Computed properties of TiNb7N8 (P2/m)

This crystal was derived from ZrNb7N8 (P2/m; itself made from NbN by substitution) by replacing Zr by Ti.

We optimised the atoms and lattice with plane-wave PBEsol in Quantum ESPRESSO, keeping the symmetry. For comparison we relaxed it with the machine-learned potential PET-OMat-S.

Computing times, on virtual CPUs of a shared server
Method | k-points | One run
PBEsol (Quantum ESPRESSO) | 6×10×3 | 3.1 min on 16 CPUs
PET-OMat-S | n/a | under 1 s on 1 CPU
One run is the wall time to compute the 16-atom cell from scratch, at fixed geometry with those k-points, plus any analysis of its bands, orbitals and charges, which differs between methods.

A machine-learned potential finds that this structure, once disturbed, distorts and gains at least 42 meV per atom. The density of states is a broadened average over interpolated bands, and can be 20% or more from the value at the Fermi level itself.

Method | Formation energy (eV/atom) | Volume per atom (Å³) | Bulk modulus (GPa) | Density of states within 0.4 eV of E_F (states/eV per atom)
PBEsol | −1.307 | 10.35 | n/a | 0.43
PET-OMat-S | −1.033 | 10.90 | 278 | n/a

It has no band gap in PBEsol, and the states at the Fermi level are mainly Nb d.

At 0 K, PET-OMat-S finds it unstable, with imaginary vibration at the zone centre (down to 187i cm⁻¹).

The crystal is monoclinic (P2/m). Its primitive cell in fractional coordinates:
a, b, c = 5.336, 3.072, 10.254 Å; α, β, γ = 90°, 99.81°, 90°
N 0.6439 0 0.8827
N 0.1151 0.5 0.8766
N 0.8849 0.5 0.1234
N 0.3561 0 0.1173
N 0.1176 0 0.3695
N 0.6335 0.5 0.3771
N 0.3665 0.5 0.6229
N 0.8824 0 0.6305
Ti 0 0 0
Nb 0.5 0.5 0
Nb 0.2653 0.5 0.2505
Nb 0.7318 0 0.2424
Nb 0.5 0 0.5
Nb 0 0.5 0.5
Nb 0.7347 0.5 0.7495
Nb 0.2682 0 0.7576